Crystal record: ZrTiNO (R3m)

This crystal was derived from ZrTiCO (R3m; itself made from TiN by substitution) by replacing C by N.

How was it computed?
VASP relaxed the cell in PBEsol, with PBE PAW potentials (N, O, Ti_sv, Zr_sv), a 520 eV cutoff, Gaussian smearing of 0.1 eV. A copy was also relaxed with the machine-learned potential MACE-MPA-0.

Computing times, on virtual CPUs of a shared server
Method | k-points | One run
PBEsol (VASP) | 13×13×13 | 1.9 min on 1 CPU
MS2 (VASP) | 13×13×13 | 12 min on 1 CPU
MACE-MPA-0 | n/a | under 1 s on 1 CPU
One run is the wall time to compute the 4-atom cell from scratch, at fixed geometry with those k-points, plus any analysis of its bands, orbitals and charges, which differs between methods.

The density of states is a broadened average over interpolated bands, and can be 20% or more from the value at the Fermi level itself. The Fermi velocity is from interpolated bands, which at times puts it 10 to 20% too low.

Where are the atoms?
The crystal is trigonal (R3m). Its primitive cell in JSON:
{"lattice_angstrom": [[1.5514, 2.6871, 0.0], [3.1028, 0.0, 0.0], [-1.5514, -0.8957, -5.1314]], "species": ["N", "O", "Ti", "Zr"], "fractional": [[0.7415, 0.7415, 0.2244], [0.2553, 0.2553, 0.766], [0.0096, 0.0096, 0.0287], [0.4937, 0.4937, 0.481]]}

What is known of its stability?
At 0 K, MACE-MPA-0 finds no imaginary vibration in a supercell of 16 atoms.

What does the calculation predict?
Property | PBEsol | MACE-MPA-0
Formation energy (eV/atom) | −2.281 | −2.134
Volume per atom (Å³) | 10.70 | 11.27
Bulk modulus (GPa) | n/a | 207
Density of states at E_F (states/eV per atom) | 0.40 | n/a
Mean Fermi velocity (10⁵ m/s) | 5.7 | n/a

It has no band gap in PBEsol, and the states at the Fermi level are mainly Ti d and Zr d.